Mn2FeCo9 (P4/mmm)

This crystal was derived from Mn2FeNi9 (P4/mmm; itself made from MnNi3 by substitution) by replacing Ni by Co.

Structure relaxed by PBE in the program Quantum ESPRESSO. Also run on that structure: r2SCAN+rVV10 (VASP). Relaxed separately: the machine-learned potential SevenNet-0.

Computing times, on virtual CPUs of a shared server
Method | k-points | One run
PBE (Quantum ESPRESSO) | 9×9×3 | 4 min on 16 CPUs
r2SCAN+rVV10 (VASP) | 9×9×3 | not given
SevenNet-0 | n/a | under 1 s on 1 CPU
One run is the wall time to compute the 12-atom cell from scratch, at fixed geometry with those k-points, plus any analysis of its bands, orbitals and charges, which differs between methods.

The formation energy's elemental references include antiferromagnetic fcc Mn. The spins were started parallel, and another order may lie lower.

The crystal is tetragonal (P4/mmm). Its primitive cell in JSON:
{"lattice_angstrom": [[3.5452, 0.0, 0.0], [0.0, 3.5452, 0.0], [0.0, 0.0, 10.6527]], "species": ["Mn", "Mn", "Fe", "Co", "Co", "Co", "Co", "Co", "Co", "Co", "Co", "Co"], "fractional": [[0.0, 0.0, 0.8357], [0.0, 0.0, 0.1643], [0.0, 0.0, 0.5], [0.0, 0.5, 0.6653], [0.5, 0.0, 0.6653], [0.5, 0.5, 0.8324], [0.0, 0.5, 0.3347], [0.5, 0.0, 0.3347], [0.5, 0.5, 0.5], [0.0, 0.5, 0.0], [0.5, 0.0, 0.0], [0.5, 0.5, 0.1676]]}

At 0 K, SevenNet-0 finds no imaginary vibration in a supercell of 48 atoms. In PBE it is unstable against its elements.

Property | Method and value
Formation energy (eV/atom) | PBE gives 0.075, SevenNet-0 gives −0.003
Spin moment per atom (μB) | PBE gives 1.80, r2SCAN+rVV10 gives 2.12
Volume per atom (Å³) | PBE gives 11.16, SevenNet-0 gives 10.83
Bulk modulus (GPa) | SevenNet-0 gives 133

It has no band gap in PBE, and the states at the Fermi level are mainly Co d. The force field MEAM disagrees on the bulk modulus, giving 197 GPa.